Relaxed structures: Cd3HgS3Se

In Cd3HgS3Se, one Hg atom in 4 was replaced by Li, Al or Cu. All runs used one cell of 32 atoms, in which the atoms and the lattice relaxed.

Cd3HgS3Se (Cm), relaxed in HISS:
{"group": "Cm", "cell": {"a": 15.468, "b": 4.193, "c": 7.254, "beta": 117.94}, "sites": [["Cd", "2a", 0.0004, 0.5, 0.1652], ["Cd", "2a", 0.2564, 0.5, 0.0968], ["Cd", "2a", 0.4941, 0.5, 0.6621], ["Hg", "2a", 0.2497, 0, 0.5769], ["S", "2a", 0.1877, 0.5, 0.3521], ["S", "2a", 0.4369, 0, 0.7707], ["S", "2a", 0.4416, 0.5, 0.2737], ["Se", "2a", 0.1872, 0, 0.8565]]}

Li substituting for Hg in Cd3HgS3Se (Cm), 1 in 4, relaxed in r2SCAN:
32
Lattice="-3.4021 -4.1742 6.4075 -3.4021 4.1742 6.4075 -12.0982 -4.1742 -6.4615" pbc="T T T"
Hg -10.165 -4.181 -2.737
Cd -6.657 -2.087 -2.168
Se -12.136 -4.176 -0.973
Cd -11.832 -6.261 0.596
Cd -11.854 -2.087 0.596
Cd -4.152 0.064 0.608
Cd -8.253 -4.163 1.073
Cd -8.253 -0.011 1.073
S -9.608 -2.087 1.734
S -1.867 0.012 1.761
S -13.798 -6.261 2.204
S -13.831 -2.087 2.191
S -6.029 -4.086 2.279
S -6.029 -0.088 2.279
Hg -5.86 2.087 3.535
Hg -13.567 -4.167 3.67
Li -5.742 -2.087 3.668
Cd -10.003 -2.087 4.267
Cd -2.407 -0.038 4.251
S -11.338 -4.167 4.929
S -3.681 -2.087 4.924
S -11.338 -0.007 4.929
S -3.631 2.087 4.925
Se -15.539 -4.173 5.434
Se -7.638 -2.087 5.37
Se -7.726 2.087 5.471
Cd -7.554 -0.064 7.015
Cd -3.973 -2.087 7.424
Cd -4.027 2.087 7.439
S -12.979 -2.087 8.142
S -5.27 -0.012 8.169
Cd -5.809 0.038 10.659

Li substituting for Hg in Cd3HgS3Se (Cm), 1 in 4, relaxed in PBEsol:
32
Lattice="-3.3687 -4.135 6.3483 -3.3687 4.135 6.3483 -11.9944 -4.135 -6.4097" pbc="T T T"
Hg -10.073 -4.143 -2.721
Cd -6.596 -2.067 -2.15
Se -12.03 -4.136 -0.971
Cd -11.73 -6.202 0.589
Cd -11.747 -2.068 0.59
Cd -4.119 0.072 0.6
Cd -8.181 -4.127 1.054
Cd -8.181 -0.008 1.054
S -9.519 -2.067 1.714
S -1.855 0.012 1.746
S -13.679 -6.202 2.18
S -13.712 -2.067 2.164
S -5.98 -0.082 2.254
Hg -5.804 2.067 3.516
Hg -13.441 -4.127 3.627
Li -5.676 -2.067 3.609
Cd -9.906 -2.067 4.225
Cd -2.381 -0.038 4.216
S -11.236 -4.126 4.875
S -3.651 -2.067 4.883
S -11.236 -0.009 4.875
S -3.6 2.067 4.88
Se -7.55 -2.067 5.3
Se -15.398 -4.134 5.377
Se -7.655 2.067 5.425
Cd -7.488 -0.072 6.948
Cd -3.935 -2.067 7.362
Cd -3.99 2.067 7.373
S -12.862 -2.067 8.063
S -5.224 -0.012 8.095
S -9.349 0.082 8.602
Cd -5.75 0.038 10.564

Li substituting for Hg in Cd3HgS3Se (Cm), 1 in 4, relaxed in HSE06:
32
Lattice="-3.4071 -4.1723 6.4238 -3.4071 4.1723 6.4238 -12.1148 -4.1723 -6.4771" pbc="T T T"
Hg -10.183 -4.178 -2.742
Cd -6.674 -2.086 -2.183
Se -12.147 -4.173 -0.98
Cd -11.857 -6.258 0.597
Cd -11.869 -2.086 0.599
Cd -4.161 0.062 0.615
Cd -8.265 -4.163 1.072
Cd -8.265 -0.009 1.072
S -9.619 -2.086 1.737
S -1.874 0.01 1.765
S -13.814 -6.258 2.216
S -13.84 -2.086 2.204
S -6.04 -0.073 2.284
Hg -5.861 2.086 3.57
Hg -13.59 -4.167 3.682
Li -5.743 -2.086 3.677
Cd -10.02 -2.086 4.271
Cd -2.405 -0.037 4.261
S -11.36 -4.165 4.937
S -3.68 -2.086 4.941
S -11.36 -0.008 4.937
S -3.636 2.086 4.942
Se -15.554 -4.172 5.444
Se -7.653 -2.086 5.383
Se -7.742 2.086 5.476
Cd -7.568 -0.062 7.039
Cd -3.979 -2.086 7.442
Cd -4.024 2.086 7.462
S -13.005 -2.086 8.16
S -5.281 -0.01 8.189
S -9.447 0.073 8.708
Cd -5.812 0.037 10.684

Al substituting for Hg in Cd3HgS3Se (Cm), 1 in 4, relaxed in r2SCAN:
32
Lattice="-3.3792 -4.2478 6.3718 -3.3792 4.2478 6.3718 -12.0368 -4.2478 -6.4363" pbc="T T T"
Hg -10.134 -4.221 -2.717
Cd -6.62 -2.124 -2.131
Se -12.1 -4.286 -0.931
Cd -11.901 -2.124 0.538
Cd -4.069 -0.096 0.544
Cd -11.737 -6.372 0.624
Cd -15.961 -2.124 1.043
Cd -8.28 -4.191 1.067
Cd -8.28 -0.056 1.067
S -9.621 -2.124 1.697
S -1.841 0 1.744
S -13.747 -6.372 2.185
S -5.986 -3.925 2.294
S -13.733 -2.124 2.271
S -5.986 -0.323 2.294
Hg -5.652 2.124 3.325
Hg -13.513 -4.275 3.654
Al -5.802 -2.124 3.664
Cd -10.028 -2.124 4.201
Cd -2.377 0.021 4.229
S -3.797 -2.124 4.786
S -11.236 -4.247 4.922
S -11.236 -0.001 4.922
S -3.555 2.124 4.967
Se -7.602 2.124 5.303
Se -15.479 -4.21 5.441
Se -7.569 -2.124 5.355
Cd -7.448 0.096 6.916
Cd -3.979 -2.124 7.427
S -12.835 -2.124 8.102
S -5.22 0 8.116
Cd -5.756 -0.02 10.601

Al substituting for Hg in Cd3HgS3Se (Cm), 1 in 4, relaxed in PBEsol:
32
Lattice="-3.3775 -4.1805 6.3412 -3.3775 4.1805 6.3412 -12.0078 -4.1805 -6.3932" pbc="T T T"
Hg -10.105 -4.165 -2.719
Cd -6.697 -2.09 -2.176
Se -12.061 -4.213 -0.954
Cd -11.834 -2.09 0.535
Cd -11.707 -6.271 0.606
Cd -4.064 -0.033 0.597
Cd -15.904 -2.09 1.012
Cd -8.236 -4.132 1.06
Cd -8.236 -0.048 1.06
S -9.574 -2.09 1.688
S -1.82 -0.001 1.707
S -13.699 -6.271 2.154
S -13.691 -2.09 2.212
S -5.97 -3.984 2.329
S -5.97 -0.197 2.329
Hg -13.482 -4.196 3.622
Al -5.786 -2.09 3.621
Hg -5.773 2.09 3.684
Cd -10.002 -2.09 4.167
Cd -2.344 -0.007 4.175
S -3.777 -2.09 4.748
S -11.241 -4.163 4.898
S -11.241 -0.017 4.898
S -3.534 2.09 4.897
Se -7.564 -2.09 5.311
Se -15.438 -4.148 5.387
Se -7.758 2.09 5.401
Cd -7.442 0.033 6.939
Cd -3.935 -2.09 7.367
S -5.197 0.001 8.048
S -12.822 -2.09 8.059
Cd -5.721 0.007 10.516

Cu substituting for Hg in Cd3HgS3Se (Cm), 1 in 4, spin-polarized, relaxed in r2SCAN:
32
Lattice="-3.3861 -4.1682 6.3816 -3.3861 4.1682 6.3816 -12.0736 -4.1682 -6.4526" pbc="T T T"
Hg -10.159 -4.171 -2.735
Cd -6.682 -2.084 -2.186
Se -12.128 -4.186 -0.981
Cd -11.769 -6.252 0.588
Cd -11.848 -2.084 0.552
Cd -4.114 0.028 0.597
Cd -8.222 -4.136 1.065
Cd -8.222 -0.033 1.065
S -9.592 -2.084 1.698
S -1.852 0.01 1.746
S -13.754 -6.252 2.17
S -13.783 -2.084 2.177
S -5.994 -3.997 2.329
S -5.994 -0.171 2.329
Hg -13.545 -4.165 3.646
Cu -5.764 -2.084 3.623
Hg -5.829 2.084 3.587
Cd -9.971 -2.084 4.213
Cd -2.396 -0.049 4.23
S -3.782 -2.084 4.841
S -11.296 -4.149 4.907
S -11.296 -0.019 4.907
S -3.605 2.084 4.906
Se -7.56 -2.084 5.307
Se -15.514 -4.151 5.401
Se -7.739 2.084 5.434
Cd -7.5 -0.028 6.979
Cd -3.937 -2.084 7.391
Cd -3.974 2.084 7.426
S -12.892 -2.084 8.098
S -5.238 -0.01 8.128
Cd -5.782 0.049 10.612

Cu substituting for Hg in Cd3HgS3Se (Cm), 1 in 4, spin-polarized, relaxed in PBEsol:
32
Lattice="-3.358 -4.1269 6.3219 -3.358 4.1269 6.3219 -11.9632 -4.1269 -6.3868" pbc="T T T"
Hg -10.06 -4.128 -2.712
Cd -6.616 -2.063 -2.155
Se -12.015 -4.144 -0.97
Cd -11.662 -6.19 0.591
Cd -11.741 -2.063 0.556
Cd -4.086 0.038 0.599
Cd -8.145 -4.095 1.063
Cd -8.145 -0.032 1.063
S -9.506 -2.063 1.692
S -1.837 0.012 1.73
S -13.636 -6.19 2.149
S -13.665 -2.063 2.159
S -5.94 -3.956 2.315
S -5.94 -0.171 2.315
Hg -5.776 2.063 3.542
Hg -13.418 -4.126 3.61
Cu -5.72 -2.063 3.579
Cd -9.878 -2.063 4.187
Cd -2.377 -0.052 4.193
S -3.762 -2.063 4.783
S -11.2 -4.109 4.866
S -11.2 -0.018 4.866
S -3.577 2.063 4.857
Se -7.484 -2.063 5.252
Se -15.373 -4.11 5.351
Se -7.662 2.063 5.389
Cd -7.444 -0.038 6.921
Cd -3.907 -2.063 7.309
Cd -3.947 2.063 7.353
S -12.778 -2.063 8.031
S -5.195 -0.012 8.052
Cd -5.735 0.052 10.515
